Relaxed structures: InGaZnO4

One point defect at a time was put into InGaZnO4: O vacancy (next to 1 Ga and 3 In); Ga vacancy; Ga interstitial. The perfect cell has 28 atoms. Its lattice was held, and the atoms relaxed.

A neutral O vacancy (next to 1 Ga and 3 In) in InGaZnO4 (R3m), 28-atom cell, relaxed in r2SCAN:
{"group": "R3m", "cell": {"a": 6.621, "c": 25.764}, "sites": [["Ga", "3a", 0, 0, 0.2086], ["Ga", "9b", 0.1679, 0.3358, 0.5469], ["In", "3a", 0, 0, 0.9977], ["In", "9b", 0.0079, 0.5039, 0.9955], ["O", "3a", 0, 0, 0.1349], ["O", "3a", 0, 0, 0.7033], ["O", "3a", 0, 0, 0.8785], ["O", "9b", 0.0014, 0.5007, 0.1377], ["O", "9b", 0.0027, 0.5013, 0.7054], ["O", "9b", 0.0068, 0.5034, 0.8815], ["O", "9b", 0.1677, 0.3354, 0.6218], ["Zn", "3a", 0, 0, 0.7797], ["Zn", "9b", 0.1684, 0.3367, 0.114]]}

A neutral Ga vacancy in InGaZnO4 (R3m), 28-atom cell, spin-polarized, relaxed in r2SCAN:
{"group": "R3m", "cell": {"a": 6.621, "c": 25.764}, "sites": [["Ga", "9b", 0.1668, 0.3336, 0.5473], ["In", "3a", 0, 0, 0.0022], ["In", "9b", 0.0017, 0.5009, 0.9982], ["O", "3a", 0, 0, 0.1194], ["O", "3a", 0, 0, 0.2945], ["O", "3a", 0, 0, 0.704], ["O", "3a", 0, 0, 0.8776], ["O", "9b", 0.1677, 0.3354, 0.623], ["O", "9b", 0.1679, 0.3358, 0.0419], ["O", "9b", 0.1696, 0.3393, 0.4672], ["O", "9b", 0.1744, 0.3489, 0.2046], ["Zn", "3a", 0, 0, 0.78], ["Zn", "9b", 0.0017, 0.5009, 0.7876]]}

A neutral Ga vacancy in InGaZnO4 (R3m), 28-atom cell, spin-polarized, relaxed in LDA:
{"group": "R3m", "cell": {"a": 6.557, "c": 25.484}, "sites": [["Ga", "9b", 0.0009, 0.5005, 0.214], ["In", "3a", 0, 0, 0.0026], ["In", "9b", 0.0022, 0.5011, 0.9985], ["O", "3a", 0, 0, 0.1194], ["O", "3a", 0, 0, 0.2946], ["O", "3a", 0, 0, 0.7041], ["O", "3a", 0, 0, 0.877], ["O", "9b", 0.1678, 0.3355, 0.0427], ["O", "9b", 0.168, 0.3359, 0.6233], ["O", "9b", 0.1702, 0.3404, 0.4664], ["O", "9b", 0.1742, 0.3484, 0.2036], ["Zn", "3a", 0, 0, 0.7801], ["Zn", "9b", 0.0015, 0.5008, 0.788]]}

A neutral Ga interstitial in InGaZnO4 (R3m), 28-atom cell, relaxed in r2SCAN:
{"group": "R3m", "cell": {"a": 6.621, "c": 25.764}, "sites": [["Ga", "3a", 0, 0, 0.213], ["Ga", "3a", 0, 0, 0.9576], ["Ga", "9b", 0.0095, 0.5047, 0.2106], ["In", "3a", 0, 0, 0.0481], ["In", "9b", 0.0033, 0.5016, 0.9974], ["O", "3a", 0, 0, 0.1298], ["O", "3a", 0, 0, 0.2871], ["O", "3a", 0, 0, 0.702], ["O", "3a", 0, 0, 0.8838], ["O", "9b", 0.007, 0.5035, 0.8731], ["O", "9b", 0.0182, 0.5091, 0.2839], ["O", "9b", 0.1753, 0.3507, 0.4706], ["O", "9b", 0.1889, 0.3778, 0.0444], ["Zn", "3a", 0, 0, 0.7764], ["Zn", "9b", 0.1802, 0.3605, 0.1199]]}

A neutral Ga interstitial in InGaZnO4 (R3m), 28-atom cell, relaxed in LDA:
{"group": "R3m", "cell": {"a": 6.557, "c": 25.484}, "sites": [["Ga", "3a", 0, 0, 0.2127], ["Ga", "3a", 0, 0, 0.9579], ["Ga", "9b", 0.0091, 0.5045, 0.2105], ["In", "3a", 0, 0, 0.0485], ["In", "9b", 0.0032, 0.5016, 0.9975], ["O", "3a", 0, 0, 0.1305], ["O", "3a", 0, 0, 0.287], ["O", "3a", 0, 0, 0.7021], ["O", "3a", 0, 0, 0.8836], ["O", "9b", 0.0062, 0.5031, 0.8729], ["O", "9b", 0.0175, 0.5088, 0.2842], ["O", "9b", 0.1755, 0.3511, 0.4701], ["O", "9b", 0.1894, 0.3787, 0.0445], ["Zn", "3a", 0, 0, 0.7763], ["Zn", "9b", 0.1803, 0.3607, 0.1198]]}
